Relaxed structures: Mg4AuBi2Sb3

A uniaxial stress strained Mg4AuBi2Sb3 along [100]. Positive strain is tensile. Indices refer to the conventional cell of the ordered crystal (Pm). The atoms and the rest of the lattice relaxed, so that the only stress is the imposed one.

Mg4AuBi2Sb3 (Pm), -1.2% uniaxial strain along [100], relaxed in PBE (VASP):
{"group": "Pm", "cell": {"a": 7.348, "b": 4.779, "c": 8.784, "beta": 93.83}, "sites": [["Au", "1b", 0.9115, 0.5, 0.6541], ["Bi", "1a", 0.2854, 0, 0.309], ["Bi", "1b", 0.7965, 0.5, 0.1291], ["Mg", "1a", 0.3141, 0, 0.6551], ["Mg", "1a", 0.695, 0, 0.3105], ["Mg", "1b", 0.386, 0.5, 0.1451], ["Mg", "1b", 0.6227, 0.5, 0.8189], ["Sb", "1a", 0.0341, 0, 0.0222], ["Sb", "1a", 0.7201, 0, 0.6291], ["Sb", "1b", 0.2346, 0.5, 0.827]]}

Mg4AuBi2Sb3 (Pm), +1.2% uniaxial strain along [100], relaxed in PBE (VASP):
{"group": "Pm", "cell": {"a": 7.527, "b": 4.759, "c": 8.71, "beta": 94.1}, "sites": [["Au", "1b", 0.9069, 0.5, 0.6625], ["Bi", "1a", 0.2863, 0, 0.3063], ["Bi", "1b", 0.7977, 0.5, 0.1303], ["Mg", "1a", 0.3268, 0, 0.6546], ["Mg", "1a", 0.6866, 0, 0.3098], ["Mg", "1b", 0.3904, 0.5, 0.1411], ["Mg", "1b", 0.6172, 0.5, 0.8197], ["Sb", "1a", 0.033, 0, 0.0217], ["Sb", "1a", 0.7215, 0, 0.6316], ["Sb", "1b", 0.2337, 0.5, 0.8224]]}

Mg4AuBi2Sb3 (Pm), +2.4% uniaxial strain along [100], relaxed in PBE (VASP):
{"group": "Pm", "cell": {"a": 7.616, "b": 4.745, "c": 8.683, "beta": 94.28}, "sites": [["Au", "1b", 0.9055, 0.5, 0.6671], ["Bi", "1a", 0.2871, 0, 0.3052], ["Bi", "1b", 0.798, 0.5, 0.1305], ["Mg", "1a", 0.3314, 0, 0.654], ["Mg", "1a", 0.6832, 0, 0.3096], ["Mg", "1b", 0.3919, 0.5, 0.1391], ["Mg", "1b", 0.615, 0.5, 0.8197], ["Sb", "1a", 0.0326, 0, 0.0218], ["Sb", "1a", 0.7218, 0, 0.6326], ["Sb", "1b", 0.2336, 0.5, 0.8204]]}

Mg4AuBi2Sb3 (Pm), +2.4% uniaxial strain along [100], other dimensions held, relaxed in PBE (VASP):
{"group": "Pm", "cell": {"a": 7.616, "b": 4.77, "c": 8.746, "beta": 94.11}, "sites": [["Au", "1b", 0.9053, 0.5, 0.668], ["Bi", "1a", 0.2885, 0, 0.3058], ["Bi", "1b", 0.7957, 0.5, 0.128], ["Mg", "1a", 0.3323, 0, 0.6554], ["Mg", "1a", 0.6857, 0, 0.3097], ["Mg", "1b", 0.3885, 0.5, 0.1382], ["Mg", "1b", 0.6144, 0.5, 0.8182], ["Sb", "1a", 0.0327, 0, 0.0254], ["Sb", "1a", 0.7232, 0, 0.6312], ["Sb", "1b", 0.2336, 0.5, 0.8202]]}
